Relaxed structures: SnCu

The outermost plane of Sn on both faces of a (10-10) film of SnCu was replaced by Al, Ta or Au. The film has 8 atoms in its cell. They relaxed, at the in-plane lattice that an earlier step gave it.

A (10-10) film of SnCu, about 7 Å thick, relaxed in PBEsol (GPAW):
8
Lattice="4.12 0 0 0 4.981 0 0 0 18.9372" pbc="T T F"
Sn 0 1.245 6.739
Cu 2.06 0.009 7.748
Cu 2.06 2.482 7.748
Sn 0 3.736 8.748
Sn 2.06 1.245 10.19
Cu 0 2.499 11.189
Cu 0 4.972 11.189
Sn 2.06 3.736 12.198

A (10-10) film of SnCu, about 7 Å thick, relaxed in optB88-vdW (CP2K):
8
Lattice="4.12 0 0 0 4.981 0 0 0 18.9372" pbc="T T F"
Sn 0 1.245 6.211
Cu 2.06 0.021 7.572
Cu 2.06 2.47 7.572
Sn 0 3.736 8.724
Sn 2.06 1.245 10.213
Cu 0 2.511 11.365
Cu 0 4.96 11.365
Sn 2.06 3.736 12.726

A (10-10) film of SnCu, about 7 Å thick, with Al for the outermost Sn, relaxed in PBEsol (GPAW):
8
Lattice="4.12 0 0 0 4.981 0 0 0 18.4084" pbc="T T F"
Al 0 1.245 6.993
Cu 2.06 0.032 7.491
Cu 2.06 2.459 7.491
Sn 0 3.736 8.442
Sn 2.06 1.245 9.967
Cu 0 2.523 10.917
Cu 0 4.949 10.917
Al 2.06 3.736 11.416

A (10-10) film of SnCu, about 7 Å thick, with Al for the outermost Sn, relaxed in optB88-vdW (CP2K):
8
Lattice="4.12 0 0 0 4.981 0 0 0 18.4084" pbc="T T F"
Al 0 1.245 6.689
Cu 2.06 0.029 7.283
Cu 2.06 2.462 7.283
Sn 0 3.736 8.473
Sn 2.06 1.245 9.935
Cu 0 2.519 11.125
Cu 0 4.952 11.125
Al 2.06 3.736 11.72

A (10-10) film of SnCu, about 7 Å thick, with Ta for the outermost Sn, relaxed in PBEsol (GPAW):
8
Lattice="4.12 0 0 0 4.981 0 0 0 18.4084" pbc="T T F"
Cu 2.06 2.553 6.898
Cu 2.06 4.919 6.898
Ta 0 1.245 7.556
Sn 0 3.736 8.587
Sn 2.06 1.245 9.822
Ta 2.06 3.736 10.853
Cu 0 0.062 11.51
Cu 0 2.428 11.51

A (10-10) film of SnCu, about 7 Å thick, with Au for the outermost Sn, relaxed in PBEsol (GPAW):
8
Lattice="4.12 0 0 0 4.981 0 0 0 18.4084" pbc="T T F"
Au 0 1.245 6.783
Cu 2.06 2.495 7.539
Cu 2.06 4.976 7.539
Sn 0 3.736 8.427
Sn 2.06 1.245 9.982
Cu 0 0.005 10.869
Cu 0 2.486 10.869
Au 2.06 3.736 11.626

A (10-10) film of SnCu, about 7 Å thick, with Au for the outermost Sn, relaxed in optB88-vdW (CP2K):
8
Lattice="4.12 0 0 0 4.981 0 0 0 18.4084" pbc="T T F"
Au 0 1.245 6.365
Cu 2.06 0 7.307
Cu 2.06 2.491 7.307
Sn 0 3.736 8.49
Sn 2.06 1.245 9.919
Cu 0 0 11.101
Cu 0 2.49 11.101
Au 2.06 3.736 12.044
